Relaxed structures: BaSrHf2O6

The Sr and Ba atoms of BaSrHf2O6 were arranged in different patterns on the sites that they share. All patterns used one cell of 20 atoms with 4 of these sites, and the atoms and the lattice relaxed.

BaSrHf2O6 (P4/mmm), P4/mmm order with 33% unlike pairs, relaxed in PBEsol (VASP):
{"group": "P4/mmm", "cell": {"a": 4.125, "c": 8.249}, "sites": [["Ba", "1a", 0, 0, 0], ["Hf", "2h", 0.5, 0.5, 0.2533], ["O", "1c", 0.5, 0.5, 0], ["O", "1d", 0.5, 0.5, 0.5], ["O", "4i", 0, 0.5, 0.2566], ["Sr", "1b", 0, 0, 0.5]]}

BaSrHf2O6 (P4/mmm), P4/mmm order with 67% unlike pairs, relaxed in PBEsol (VASP):
{"group": "P4/mmm", "cell": {"a": 5.835, "c": 4.124}, "sites": [["Ba", "1c", 0.5, 0.5, 0], ["Hf", "2e", 0, 0.5, 0.5], ["O", "2f", 0, 0.5, 0], ["O", "4k", 0.2469, 0.2469, 0.5], ["Sr", "1a", 0, 0, 0]]}
